Li2Pt5Zn5 (Cmm2)

The starting structure is that of CaCu5 (P6/mmm), with Ca replaced by Li and Cu replaced by equal parts of Pt and Zn in one ordered arrangement.

Method
Structure relaxed by PBEsol in the program VASP. Relaxed separately: the machine-learned potential PET-MAD-S 1.6.

Computing times, on virtual CPUs of a shared server
Method | k-points | One run
PBEsol (VASP) | 8×8×4 | not given
r2SCAN (GPAW) | 8×8×4 | 8.9 min on 8 CPUs
PET-MAD-S 1.6 | n/a | under 1 s on 1 CPU
One run is the wall time to compute the 12-atom cell from scratch, at fixed geometry with those k-points, plus any analysis of its bands, orbitals and charges, which differs between methods.

The density of states is a broadened average over interpolated bands, and can be 20% or more from the value at the Fermi level itself. The k-mesh alone can make changes of about 3% in the density of states, so its trend here is hardly resolved.

Structure
data_Li2Pt5Zn5
_symmetry_space_group_name_H-M 'Cmm2'
_symmetry_Int_Tables_number 35
_cell_length_a 5.339
_cell_length_b 8.498
_cell_length_c 8.688
_cell_angle_alpha 90
_cell_angle_beta 90
_cell_angle_gamma 90
loop_
_atom_site_label
_atom_site_fract_x
_atom_site_fract_y
_atom_site_fract_z
Li1 0 0 0.0236
Li2 0 0 0.4019
Zn1 0 0.5 0.2339
Zn2 0 0.335 0.5074
Zn3 0.25 0.25 0.7625
Pt1 0 0.3108 0.0053
Pt2 0.25 0.25 0.2715
Pt3 0 0.5 0.7472

Stability
At 0 K, PET-MAD-S 1.6 finds no imaginary vibration in a supercell of 48 atoms.

Properties
Formation energy (eV/atom): PBEsol gives −0.355, PET-MAD-S 1.6 gives −0.452
Volume per atom (Å³): PBEsol gives 16.42, PET-MAD-S 1.6 gives 16.67
Bulk modulus (GPa): PET-MAD-S 1.6 gives 107
Density of states within 0.4 eV of E_F (states/eV per atom): PBEsol gives 0.35

It has no band gap in PBEsol, and the states at the Fermi level are mainly Pt d.